Tetragonal Ta4Ti3W from first principles

This crystal was derived from Ta4Nb3W (P4/mmm) by replacing Nb by Ti.

How was it computed?
r2SCAN: meta-GGA DFT (VASP), gave the structure
PBEsol: plane-wave DFT (VASP), relaxed for itself
PET-OMAD-S: machine-learned potential, relaxed for itself

Computing times, on virtual CPUs of a shared Intel Xeon server
Method | k-points | One run
r2SCAN (VASP) | 12×12×3 | not given
r2SCAN (GPAW) | 12×12×3 | 3.1 min on 8 CPUs
PBEsol (VASP) | 12×12×3 | not given
r2SCAN-L (VASP) | 12×12×3 | not given
PET-OMAD-S | n/a | under 1 s on 1 CPU
PBEsol+DMFT (w2dynamics) | 12×12×4 | not given
One run is the wall time to compute the 8-atom cell from scratch, at fixed geometry with those k-points, plus any analysis of its bands, orbitals and charges, which differs between methods. DMFT's k-points and times are for primitive cells, which can have fewer atoms, and one run covers its bands and all the iterations of its loop.

A machine-learned potential finds that this structure, once disturbed, distorts and gains at least 10 meV per atom. The density of states is a broadened average over interpolated bands, and can be 20% or more from the value at the Fermi level itself.

What does the calculation predict?
Method | Formation energy (eV/atom) | Volume per atom (Å³) | Bulk modulus (GPa) | Density of states at E_F (states/eV per atom)
r2SCAN | 0.078 | 17.37 | n/a | 1.69
PBEsol | 0.060 | 16.84 | n/a | 1.75
PET-OMAD-S | 0.042 | 16.83 | 146 | n/a

It has no band gap in r2SCAN, and the states at the Fermi level are mainly Ti d and Ta d. Dynamical mean-field theory (PBEsol+DMFT in w2dynamics; U = 3.7 eV and J = 0.57 eV on Ti d) describes the paramagnet at 600 K. Such results depend on U and J. The paramagnet is a Fermi liquid. It has a mass enhancement of 1.1 and no large unscreened d moment.

What is known of its stability?
At 0 K, PET-OMAD-S finds it unstable, with imaginary vibration in a supercell of 32 atoms (down to 45i cm⁻¹). In r2SCAN it is unstable against its elements.

Where are the atoms?
The crystal is tetragonal (P4/mmm). Its primitive cell in JSON:
{"lattice_angstrom": [[3.2337, 0.0, 0.0], [0.0, 0.0, -3.2337], [0.0, 13.2893, 0.0]], "species": ["Ti", "Ti", "Ti", "Ta", "Ta", "Ta", "Ta", "W"], "fractional": [[0.5, 0.5, 0.0], [0.5, 0.5, 0.2512], [0.5, 0.5, 0.7488], [0.0, 0.0, 0.1241], [0.0, 0.0, 0.8759], [0.0, 0.0, 0.3816], [0.0, 0.0, 0.6184], [0.5, 0.5, 0.5]]}